Relaxed structures: Y2CuGa

Films of Y2CuGa with (110) faces were cut to different thicknesses. Each has the bulk's composition, and bare surfaces. The in-plane lattice was held at the bulk's, and all atoms relaxed.

Y2CuGa (P4/mmm), relaxed in r2SCAN+SOC:
{"group": "P4/mmm", "cell": {"a": 3.485, "c": 7.195}, "sites": [["Cu", "1c", 0.5, 0.5, 0], ["Ga", "1d", 0.5, 0.5, 0.5], ["Y", "2g", 0, 0, 0.2408]]}

The (110) surface of Y2CuGa (P4/mmm), 4.9 Å film, relaxed in r2SCAN:
8
Lattice="7.1992 0 0 0 4.9278 0 0 0 15.4297" pbc="T T F"
Y 1.744 2.464 6.426
Y 5.455 2.464 6.426
Ga 3.6 0 6.659
Cu 0 0 6.906
Cu 0 2.464 8.524
Ga 3.6 2.464 8.77
Y 1.744 0 9.003
Y 5.455 0 9.003

The (110) surface of Y2CuGa (P4/mmm), 4.9 Å film, relaxed in PBEsol:
8
Lattice="7.1515 0 0 0 4.8567 0 0 0 15.4297" pbc="T T F"
Y 1.726 2.428 6.428
Y 5.426 2.428 6.428
Ga 3.576 0 6.698
Cu 0 0 6.928
Cu 0 2.428 8.502
Ga 3.576 2.428 8.732
Y 1.726 0 9.001
Y 5.426 0 9.001

The (110) surface of Y2CuGa (P4/mmm), 4.9 Å film, relaxed in r2SCAN+SOC:
8
Lattice="7.1963 0 0 0 4.9283 0 0 0 15.4297" pbc="T T F"
Y 1.747 2.464 6.423
Y 5.45 2.464 6.423
Ga 3.598 0 6.656
Cu 0 0 6.912
Cu 0 2.464 8.518
Ga 3.598 2.464 8.774
Y 1.747 0 9.007
Y 5.45 0 9.007

The (110) surface of Y2CuGa (P4/mmm), 7.3 Å film, relaxed in r2SCAN:
12
Lattice="7.1992 0 0 0 4.9278 0 0 0 17.8594" pbc="T T F"
Ga 3.6 0 6.451
Y 1.766 2.464 6.463
Y 5.433 2.464 6.463
Cu 0 0 6.738
Y 1.713 0 8.93
Y 5.486 0 8.93
Cu 0 2.464 8.93
Ga 3.6 2.464 8.93
Cu 0 0 11.122
Ga 3.6 0 11.409
Y 1.766 2.464 11.396
Y 5.433 2.464 11.396

The (110) surface of Y2CuGa (P4/mmm), 7.3 Å film, relaxed in PBEsol:
12
Lattice="7.1515 0 0 0 4.8567 0 0 0 17.8594" pbc="T T F"
Ga 3.576 0 6.5
Y 1.751 2.428 6.491
Y 5.401 2.428 6.491
Cu 0 0 6.762
Y 1.7 0 8.93
Y 5.452 0 8.93
Cu 0 2.428 8.93
Ga 3.576 2.428 8.93
Cu 0 0 11.097
Ga 3.576 0 11.36
Y 1.751 2.428 11.369
Y 5.401 2.428 11.369

The (110) surface of Y2CuGa (P4/mmm), 7.3 Å film, relaxed in r2SCAN+SOC:
12
Lattice="7.1963 0 0 0 4.9283 0 0 0 17.8594" pbc="T T F"
Ga 3.598 0 6.45
Y 1.766 2.464 6.462
Y 5.431 2.464 6.462
Cu 0 0 6.738
Y 1.712 0 8.93
Y 5.484 0 8.93
Cu 0 2.464 8.93
Ga 3.598 2.464 8.93
Cu 0 0 11.122
Ga 3.598 0 11.41
Y 1.766 2.464 11.397
Y 5.431 2.464 11.397

The (110) surface of Y2CuGa (P4/mmm), 9.7 Å film, relaxed in r2SCAN:
16
Lattice="7.1992 0 0 0 4.9278 0 0 0 20.2892" pbc="T T F"
Ga 3.6 0 6.408
Y 1.785 2.464 6.442
Y 5.414 2.464 6.442
Cu 0 0 6.791
Cu 0 2.464 8.664
Ga 3.6 2.464 8.894
Y 1.736 0 8.96
Y 5.463 0 8.96
Y 1.736 2.464 11.329
Y 5.463 2.464 11.329
Ga 3.6 0 11.395
Cu 0 0 11.625
Cu 0 2.464 13.498
Y 1.785 0 13.847
Y 5.414 0 13.847
Ga 3.6 2.464 13.881

The (110) surface of Y2CuGa (P4/mmm), 9.7 Å film, relaxed in PBEsol:
16
Lattice="7.1515 0 0 0 4.8567 0 0 0 20.2892" pbc="T T F"
Ga 3.576 0 6.503
Y 1.762 2.428 6.483
Y 5.39 2.428 6.483
Cu 0 0 6.84
Cu 0 2.428 8.676
Ga 3.576 2.428 8.891
Y 1.724 0 8.984
Y 5.427 0 8.984
Y 1.724 2.428 11.305
Y 5.427 2.428 11.305
Ga 3.576 0 11.398
Cu 0 0 11.613
Cu 0 2.428 13.45
Y 1.762 0 13.806
Y 5.39 0 13.806
Ga 3.576 2.428 13.786

The (110) surface of Y2CuGa (P4/mmm), 9.7 Å film, relaxed in r2SCAN+SOC:
16
Lattice="7.1963 0 0 0 4.9283 0 0 0 20.2892" pbc="T T F"
Ga 3.598 0 6.408
Y 1.785 2.464 6.44
Y 5.411 2.464 6.44
Cu 0 0 6.791
Cu 0 2.464 8.664
Ga 3.598 2.464 8.892
Y 1.735 0 8.96
Y 5.462 0 8.96
Y 1.735 2.464 11.329
Y 5.462 2.464 11.329
Ga 3.598 0 11.397
Cu 0 0 11.625
Cu 0 2.464 13.498
Y 1.785 0 13.849
Y 5.411 0 13.849
Ga 3.598 2.464 13.881

The (110) surface of Y2CuGa (P4/mmm), 12.1 Å film, relaxed in r2SCAN:
20
Lattice="7.1992 0 0 0 4.9278 0 0 0 22.7189" pbc="T T F"
Ga 3.6 0 6.414
Y 1.776 2.464 6.415
Y 5.423 2.464 6.415
Cu 0 0 6.745
Cu 0 2.464 8.689
Y 1.724 0 8.933
Y 5.475 0 8.933
Ga 3.6 2.464 8.871
Cu 0 0 11.359
Ga 3.6 0 11.359
Y 1.748 2.464 11.359
Y 5.451 2.464 11.359
Y 1.724 0 13.786
Y 5.475 0 13.786
Ga 3.6 2.464 13.848
Cu 0 2.464 14.03
Cu 0 0 15.974
Ga 3.6 0 16.305
Y 1.776 2.464 16.304
Y 5.423 2.464 16.304

The (110) surface of Y2CuGa (P4/mmm), 12.1 Å film, relaxed in PBEsol:
20
Lattice="7.1515 0 0 0 4.8567 0 0 0 22.7189" pbc="T T F"
Ga 3.576 0 6.525
Y 1.75 2.428 6.473
Y 5.401 2.428 6.473
Cu 0 0 6.808
Cu 0 2.428 8.712
Ga 3.576 2.428 8.882
Y 1.709 0 8.97
Y 5.443 0 8.97
Cu 0 0 11.359
Ga 3.576 0 11.359
Y 1.743 2.428 11.359
Y 5.409 2.428 11.359
Y 1.709 0 13.749
Y 5.443 0 13.749
Ga 3.576 2.428 13.836
Cu 0 2.428 14.007
Cu 0 0 15.911
Ga 3.576 0 16.194
Y 1.75 2.428 16.246
Y 5.401 2.428 16.246

The (110) surface of Y2CuGa (P4/mmm), 12.1 Å film, relaxed in r2SCAN+SOC:
20
Lattice="7.1963 0 0 0 4.9283 0 0 0 22.7189" pbc="T T F"
Ga 3.598 0 6.411
Y 1.776 2.464 6.414
Y 5.42 2.464 6.414
Cu 0 0 6.745
Cu 0 2.464 8.689
Y 1.724 0 8.932
Y 5.472 0 8.932
Ga 3.598 2.464 8.872
Cu 0 0 11.359
Ga 3.598 0 11.359
Y 1.746 2.464 11.359
Y 5.45 2.464 11.359
Y 1.724 0 13.787
Y 5.472 0 13.787
Ga 3.598 2.464 13.847
Cu 0 2.464 14.03
Cu 0 0 15.973
Ga 3.598 0 16.308
Y 1.776 2.464 16.305
Y 5.42 2.464 16.305
